Crystal record: ZrSi5C6 (P31m)

ZrSi5C6 was built from SnSi5C6 (P31m; itself made from SiC by substitution) by replacing Sn by Zr.

VASP relaxed the cell in PBE, with PBE PAW potentials (C, Si, Zr_sv), a 520 eV cutoff, Gaussian smearing of 0.02 eV. That geometry also served for the hybrid HSE06@PBE (GPAW). A copy was also relaxed with the machine-learned potential PET-OMAD-S+D3(BJ).

Computing times, on virtual CPUs of a shared server
Method | k-points | One run
PBE (VASP) | 6×6×5 | not given
HSE06@PBE (GPAW) | 3×3×3 | 1.7 min on 2 CPUs
PET-OMAD-S+D3(BJ) | n/a | under 1 s on 1 CPU
One run is the wall time to compute the 12-atom cell from scratch, at fixed geometry with those k-points, plus any analysis of its bands, orbitals and charges, which differs between methods.

The HSE06@PBE k-mesh misses a band edge, which was reached by a step of 0.11 eV along the PBE bands. The formation energy's elemental references include diamond-cubic C.

data_ZrSi5C6
_symmetry_space_group_name_H-M 'P31m'
_symmetry_Int_Tables_number 157
_cell_length_a 5.559
_cell_length_b 5.559
_cell_length_c 5.083
_cell_angle_alpha 90
_cell_angle_beta 90
_cell_angle_gamma 120
loop_
_atom_site_label
_atom_site_fract_x
_atom_site_fract_y
_atom_site_fract_z
C1 0.3333 0.6667 0.1274
C2 0 0.3816 0.6297
C3 0 0 0.0754
Si1 0.3333 0.6667 0.502
Si2 0 0.3464 0.9985
Zr1 0 0 0.5313

Property | Method and value
Band gap (eV) | PBE gives 1.32, HSE06@PBE gives 2.28
Formation energy (eV/atom) | PBE gives −0.183, PET-OMAD-S+D3(BJ) gives −0.195
Volume per atom (Å³) | PBE gives 11.34, PET-OMAD-S+D3(BJ) gives 10.97
Mean static permittivity | PBE gives 15.6
Bulk modulus (GPa) | PBE gives 197, PET-OMAD-S+D3(BJ) gives 205
Harmonic-mean electron mass (m_e) | PBE gives 0.590

In PBE the gap is indirect; the valence edge is mainly C p and Zr d; the conduction edge is mainly Zr d.

At 0 K, PBE finds no imaginary vibration at the zone centre.